Crystal record: Hf2Ta2NbC5 (R3m)

The starting structure is that of Ti2NbTa2C5 (R3m), with Ti replaced by Hf.

Method
Structure relaxed by r2SCAN in our DFT code. Relaxed separately: PBE (our DFT code) and the machine-learned potential SevenNet-0.

Computing times, on virtual CPUs of a shared Intel Xeon (Granite Rapids) server
Method | k-points | One run
r2SCAN (our DFT code) | 11×11×11 | 2.3 min on 4 CPUs
r2SCAN (VASP) | 11×11×11 | not given
PBE (our DFT code) | 11×11×11 | 3.2 min on 2 CPUs
revTPSS (VASP) | 11×11×11 | not given
SevenNet-0 | n/a | under 1 s on 1 CPU
One run is the wall time to compute the 10-atom cell from scratch, at fixed geometry with those k-points, plus any analysis of its bands, orbitals and charges, which differs between methods.

The density of states is a broadened average over interpolated bands, and can be 20% or more from the value at the Fermi level itself. The formation energy's elemental references include diamond-cubic C.

Structure
data_Hf2Ta2NbC5
_symmetry_space_group_name_H-M 'R3m'
_symmetry_Int_Tables_number 160
_cell_length_a 3.206
_cell_length_b 3.206
_cell_length_c 39.259
_cell_angle_alpha 90
_cell_angle_beta 90
_cell_angle_gamma 120
loop_
_atom_site_label
_atom_site_fract_x
_atom_site_fract_y
_atom_site_fract_z
C1 0 0 0.4001
C2 0 0 0.2008
C3 0 0 0.8028
C4 0 0 0.9977
C5 0 0 0.5986
Nb1 0 0 0.2983
Hf1 0 0 0.1009
Hf2 0 0 0.699
Ta1 0 0 0.9001
Ta2 0 0 0.5016

Stability
At 0 K, SevenNet-0 finds no imaginary vibration in a supercell of 40 atoms.

Properties
Method | Formation energy (eV/atom) | Volume per atom (Å³) | Bulk modulus (GPa) | Density of states at E_F (states/eV per atom)
r2SCAN | −0.906 | 11.65 | n/a | 0.25
PBE | −0.792 | 11.73 | n/a | 0.28
SevenNet-0 | −0.783 | 11.78 | 287 | n/a

It has no band gap in r2SCAN, and the states at the Fermi level are mainly Ta d, C p and Nb d.